Relaxed structures: VS3

In VS3, every V atom was replaced by Sb, Ta or W. Each began in the structure of VS3, and the atoms and the lattice relaxed within its symmetry.

VS3 (P-1), spin-polarized, relaxed in r2SCAN+D3(BJ):
{"group": "P-1", "cell": {"a": 3.334, "b": 4.845, "c": 8.814, "alpha": 82.55, "beta": 89.96, "gamma": 89.87}, "sites": [["S", "2i", 0.2493, 0.3747, 0.8253], ["S", "2i", 0.25, 0.9657, 0.8187], ["S", "2i", 0.25, 0.2617, 0.4534], ["V", "2i", 0.2502, 0.7852, 0.3491]]}

SbS3 (P-1), unstable to distortion according to a learned potential, relaxed in r2SCAN+D3(BJ):
{"group": "P-1", "cell": {"a": 4.509, "b": 5.449, "c": 8.906, "alpha": 95.01, "beta": 94.76, "gamma": 90.06}, "sites": [["S", "2i", 0.2594, 0.748, 0.4572], ["S", "2i", 0.2783, 0.7499, 0.9425], ["S", "2i", 0.3159, 0.0545, 0.841], ["Sb", "2i", 0.3325, 0.1416, 0.3437]]}

SbS3 (P-1), unstable to distortion according to a learned potential, relaxed in rVV10:
{"group": "P-1", "cell": {"a": 4.39, "b": 5.452, "c": 9.14, "alpha": 95.03, "beta": 94.49, "gamma": 90.69}, "sites": [["S", "2i", 0.2465, 0.7431, 0.4564], ["S", "2i", 0.2767, 0.7396, 0.939], ["S", "2i", 0.3151, 0.053, 0.8413], ["Sb", "2i", 0.3188, 0.1506, 0.3462]]}

TaS3 (P21/m), relaxed in r2SCAN+D3(BJ):
{"group": "P2_1/m", "cell": {"a": 4.926, "b": 3.337, "c": 8.814, "beta": 97.86}, "sites": [["S", "2e", 0.076, 0.75, 0.8277], ["S", "2e", 0.2613, 0.25, 0.5462], ["S", "2e", 0.4155, 0.25, 0.1718], ["Ta", "2e", 0.2087, 0.75, 0.3308]]}

TaS3 (P21/m), relaxed in rVV10:
{"group": "P2_1/m", "cell": {"a": 5.038, "b": 3.381, "c": 8.92, "beta": 97.66}, "sites": [["S", "2e", 0.0733, 0.25, 0.8278], ["S", "2e", 0.2608, 0.75, 0.5455], ["S", "2e", 0.4182, 0.75, 0.1714], ["Ta", "2e", 0.2099, 0.25, 0.3297]]}

WS3 (P-1), relaxed in r2SCAN+D3(BJ):
{"group": "P-1", "cell": {"a": 3.121, "b": 6.378, "c": 8.063, "alpha": 92.53, "beta": 90.0, "gamma": 104.15}, "sites": [["S", "2i", 0.1745, 0.8491, 0.1667], ["S", "2i", 0.3505, 0.2011, 0.5116], ["S", "2i", 0.4283, 0.3563, 0.1844], ["W", "2i", 0.1971, 0.8946, 0.7146]]}

WS3 (P-1), relaxed in rVV10:
{"group": "P-1", "cell": {"a": 3.158, "b": 6.391, "c": 8.215, "alpha": 92.52, "beta": 90.0, "gamma": 104.29}, "sites": [["S", "2i", 0.1731, 0.8464, 0.1674], ["S", "2i", 0.353, 0.2062, 0.5118], ["S", "2i", 0.4291, 0.3579, 0.1822], ["W", "2i", 0.1969, 0.8941, 0.7143]]}

SbS3 (P-1), held on the lattice of VS3, relaxed in r2SCAN+D3(BJ):
{"group": "P-1", "cell": {"a": 3.335, "b": 4.844, "c": 8.813, "alpha": 82.43, "beta": 89.96, "gamma": 89.87}, "sites": [["S", "2i", 0.2492, 0.3663, 0.3408], ["S", "2i", 0.2495, 0.1193, 0.8419], ["S", "2i", 0.2508, 0.7307, 0.9234], ["Sb", "2i", 0.2505, 0.8141, 0.4065]]}

SbS3 (P-1), held on the lattice of VS3, relaxed in rVV10:
{"group": "P-1", "cell": {"a": 3.36, "b": 4.918, "c": 8.922, "alpha": 82.96, "beta": 89.97, "gamma": 89.92}, "sites": [["S", "2i", 0.2493, 0.3641, 0.3369], ["S", "2i", 0.2495, 0.1209, 0.8447], ["S", "2i", 0.2504, 0.7327, 0.9218], ["Sb", "2i", 0.2504, 0.809, 0.4088]]}
